Computed properties of PtNi12Sb3 (P4/mmm)

The starting structure is a calculated one from the Alexandria database (agm005872516).

Structure relaxed by r2SCAN in our DFT code. Relaxed separately: PBEsol (our DFT code), the hybrid HSE12s+SOC (our DFT code) and the machine-learned potential MACE-MPA-0.

Computing times, on virtual CPUs of a shared AMD EPYC server
Method | k-points | One run
r2SCAN (our DFT code) | 9×9×2 | 1.8 min on 1 CPU
r2SCAN (VASP) | 9×9×2 | not given
PBEsol (our DFT code) | 9×9×2 | 71 s on 1 CPU
r2SCAN (our DFT code, second run) | 9×9×2 | 50 s on 1 CPU
HSE12s+SOC (our DFT code) | 9×9×2 | 9.8 min on 16 CPUs
HSE06 (our DFT code) | 9×9×2 | 88 s on 12 CPUs
MACE-MPA-0 | n/a | under 1 s on 1 CPU
One run is the wall time to compute the 16-atom cell from scratch, at fixed geometry with those k-points, plus any analysis of its bands, orbitals and charges, which differs between methods.

The properties listed below are for a state with no moment on Ni. HSE12s+SOC tends to make a metal's bands too wide and its moments too large, so a GGA is often nearer to measurement. HSE12s is a refit of the screened hybrid HSE06, with more exact exchange of half the range. The density of states is a broadened average over interpolated bands, and can be 20% or more from the value at the Fermi level itself.

The crystal is tetragonal, P4/mmm (No. 123), with a = 3.671 Å, c = 14.664 Å. Its sites are Ni 1a (0, 0, 0), 1b (0, 0, 1/2), 2g (0, 0, 0.2517), 4i (0, 1/2, 0.1223), 4i (0, 1/2, 0.3741); Sb 1d (1/2, 1/2, 1/2), 2h (1/2, 1/2, 0.2434); Pt 1c (1/2, 1/2, 0).

Method | Formation energy (eV/atom) | Bulk modulus (GPa) | Density of states within 0.4 eV of E_F (states/eV per atom) | Shear modulus (GPa)
r2SCAN | −0.070 | n/a | 1.13 | n/a
PBEsol | −0.141 | 204 | 1.17 | 83
HSE12s+SOC | n/a | n/a | 0.54 | n/a
MACE-MPA-0 | −0.121 | 174 | n/a | 71

At 0 K, PBEsol finds no imaginary vibration at the zone centre.